Relaxed structures: V2TiMoS8

One point defect at a time was put into V2TiMoS8: S vacancy (next to 2 Ti and 1 V); Mo-on-V antisite (site 1 of 2). The perfect cell has 24 atoms. Its lattice was held, and the atoms relaxed.

A neutral S vacancy (next to 2 Ti and 1 V) in V2TiMoS8 (Pmm2), 24-atom cell, spin-polarized, relaxed in r2SCAN+D3(BJ):
23
Lattice="-6.4046 0 0 3.2023 0 5.5793 0 11.9624 0" pbc="T T T"
Mo -4.803 0.017 0.908
Mo -1.601 0.019 0.911
S -1.601 4.453 0.914
S -4.803 6.938 0.891
S -1.601 7.564 0.909
S -3.205 1.518 1.876
S 0.003 1.518 1.876
S -3.204 10.48 1.875
S 0.002 10.48 1.875
Ti -3.011 6.018 1.979
Ti -0.191 6.018 1.979
V -3.202 0.018 3.729
V 0 0.018 3.729
S -3.211 4.489 3.795
S 0.009 4.489 3.795
S -3.228 7.544 3.76
S 0.026 7.544 3.76
V -1.601 6.04 4.415
S -1.601 1.5 4.602
S 1.601 1.501 4.604
S -1.601 10.495 4.603
S 1.601 10.5 4.604
V 1.601 6.005 4.665

A neutral S vacancy (next to 2 Ti and 1 V) in V2TiMoS8 (Pmm2), 24-atom cell, spin-polarized, relaxed in rVV10:
23
Lattice="-6.4991 0 0 3.2495 0 5.6547 0 12.0138 0" pbc="T T T"
Mo -4.874 0.023 0.918
Mo -1.625 0.025 0.924
S -1.625 4.464 0.916
S -4.874 6.917 0.9
S -1.625 7.607 0.918
S -3.252 1.544 1.906
S 0.003 1.544 1.906
S -3.251 10.517 1.906
S 0.002 10.517 1.906
Ti -3.052 6.039 2.009
Ti -0.197 6.039 2.009
V -3.248 0.023 3.767
V -0.002 0.023 3.767
S -3.274 7.583 3.818
S 0.025 7.583 3.818
S -3.262 4.501 3.856
S 0.012 4.501 3.856
V -1.625 6.064 4.473
S -1.625 1.518 4.659
S 1.625 1.517 4.662
V 1.625 6.029 4.731
S -1.625 10.539 4.66
S 1.625 10.546 4.662

A neutral Mo-on-V antisite (site 1 of 2) in V2TiMoS8 (Pmm2), 24-atom cell, spin-polarized, relaxed in r2SCAN+D3(BJ):
{"group": "Amm2", "cell": {"a": 11.962, "b": 6.405, "c": 11.159}, "sites": [["Mo", "2a", 0, 0, 0.3326], ["Mo", "2a", 0, 0, 0.8325], ["Mo", "2b", 0.5, 0, 0.6663], ["S", "4c", 0.124, 0, 0.1637], ["S", "4c", 0.1242, 0, 0.6637], ["S", "4c", 0.3725, 0, 0.8316], ["S", "4c", 0.3726, 0, 0.3311], ["S", "8f", 0.1253, 0.2499, 0.9195], ["S", "8f", 0.3745, 0.2448, 0.0853], ["Ti", "4e", 0.5, 0.2466, 0.4142], ["V", "2b", 0.5, 0, 0.1696], ["V", "4d", 0, 0.25, 0.5856]]}

A neutral Mo-on-V antisite (site 1 of 2) in V2TiMoS8 (Pmm2), 24-atom cell, spin-polarized, relaxed in rVV10:
{"group": "Amm2", "cell": {"a": 12.014, "b": 6.499, "c": 11.309}, "sites": [["Mo", "2a", 0, 0, 0.333], ["Mo", "2a", 0, 0, 0.8329], ["Mo", "2b", 0.5, 0, 0.6669], ["S", "4c", 0.1244, 0, 0.1636], ["S", "4c", 0.1246, 0, 0.6636], ["S", "4c", 0.371, 0, 0.832], ["S", "4c", 0.3723, 0, 0.3305], ["S", "8f", 0.1264, 0.25, 0.9201], ["S", "8f", 0.3736, 0.2455, 0.0855], ["Ti", "4e", 0.5, 0.2482, 0.4137], ["V", "2b", 0.5, 0, 0.1685], ["V", "4d", 0, 0.2498, 0.5847]]}
